Triclinic Ba3SrW2O6F8 from first principles

Ba3SrW2O6F8 was built from Ba2WO3F4 (Cc) by replacing 25% of the Ba by Ca in an ordered pattern, then replacing Ca by Sr.

Method
r2SCAN: meta-GGA DFT (VASP), gave the structure
HSE06: hybrid DFT (VASP), at the r2SCAN geometry

Computing times, on virtual CPUs of a shared Intel Xeon server
Method | k-points | One run
r2SCAN (VASP) | 3×3×4 | not given
r2SCAN (GPAW) | 3×3×4 | 31 min on 8 CPUs
r2SCAN0 (VASP) | 2×2×2 | not given
HSE06 (VASP) | 2×2×2 | not given
One run is the wall time to compute the 20-atom cell from scratch, at fixed geometry with those k-points, plus any analysis of its bands, orbitals and charges, which differs between methods.

Spin-orbit coupling is left out of the properties listed below, though the crystal holds W.

Structure
The crystal is triclinic, P1 (No. 1), with a = 7.118 Å, b = 7.316 Å, c = 7.386 Å, α = 78.8°, β = 63.1°, γ = 62.8°. Its sites are O (0.174, 0.345, 0.525), (0.685, 0.537, 0.347), (0.376, 0.905, 0.541), (0.895, 0.520, 0.902), (0.783, 0.707, 0.579), (0.302, 0.554, 0.691); F (0.371, 0.141, 0.841), (0.885, 0.851, 0.141), (0.904, 0.893, 0.737), (0.384, 0.728, 0.900), (0.054, 0.140, 0.201), (0.573, 0.222, 0.129), (0.192, 0.705, 0.372), (0.703, 0.367, 0.704); Sr (0.999, 0.115, 0.886); Ba (0.502, 0.881, 0.115), (0.672, 0.122, 0.465), (0.173, 0.465, 0.115); W (0.544, 0.650, 0.590), (0.047, 0.582, 0.649).

Properties
Band gap (eV): r2SCAN gives 4.20, HSE06 gives 5.29
Formation energy (eV/atom): r2SCAN gives −3.457
Volume per atom (Å³): r2SCAN gives 15.25

In r2SCAN the gap is nearly direct; the valence edge is mainly F p and O p; the conduction edge is mainly W d. mBJ in the program VASP has no result, as it failed a test of convergence.

Stability
At 0 K, the machine-learned potential PET-OMat-S finds no imaginary vibration at the zone centre.